Ba3CaS4 (Cmmm)

Ba3CaS4 was built from Ba3CaTe4 (Cmmm) by replacing Te by S.

Our DFT code relaxed the cell in r2SCAN, with our DFT code's soft PAW datasets, plane waves to 500 eV, Gaussian smearing of 0.02 eV. That geometry also served for the hybrid HSE06 (VASP).

Computing times, on virtual CPUs of a shared AMD EPYC server
Method | k-points | One run
r2SCAN (our DFT code) | 3×3×5 | 25 s on 1 CPU
GLLB-SC (GPAW) | 3×3×5 | not given
mBEEF (VASP) | 3×3×5 | not given
HSE06 (VASP) | 2×2×3 | not given
DD-RSH-CAM+SOC (our DFT code) | 2×2×3 | 4 min on 2 CPUs
One run is the wall time to compute the 8-atom cell from scratch, at fixed geometry with those k-points, plus any analysis of its bands, orbitals and charges, which differs between methods. One run of DD-RSH-CAM+SOC (our DFT code) leaves out the run for its permittivity.

The formation energy's elemental references include the S8 molecule. For the thermal conductivity, force constants were fitted to randomly displaced supercells, with k-meshes of their own, for the phonons' Boltzmann equation with three-phonon, four-phonon and isotope scattering. The crystal is perfect, ordered and at its 0 K volume, and conduction and scattering by electrons are left out. With r2SCAN or PBEsol, half of about 90 measured crystals came within a fifth and nine in ten within a factor of 2, not counting the softest and most anharmonic, for which no value is given. Heat that tunnels between modes is added, by Wigner's formula. A random alloy can conduct several times less than an ordered one, and tens of times less if its masses differ widely. A learned potential lacks long-range dipole forces, and is typically 10 to 25% from DFT.

{"space_group": "Cmmm (No. 65)", "abc_angstrom": [8.86, 12.51, 4.426], "angles": [90, 90, 90], "sites": [["Ca", "2b", 0, 0.5, 0], ["S", "4h", 0.2667, 0, 0.5], ["S", "4i", 0, 0.2597, 0], ["Ba", "2a", 0, 0, 0], ["Ba", "4f", 0.25, 0.25, 0.5]]}

At 0 K, r2SCAN finds no imaginary vibration at the zone centre.

Property | r2SCAN | HSE06
Band gap (eV) | 2.49 | 3.08
Formation energy (eV/atom) | −2.400 | n/a
Volume per atom (Å³) | 30.66 | n/a
Mean lattice thermal conductivity at 300 K (W/(m K)) | 3.24 | n/a

In r2SCAN the gap is nearly direct; the valence edge is mainly S p; the conduction edge is mainly Ba d. GLLB-SC in the program GPAW disagrees on the band gap, giving 4.36 eV.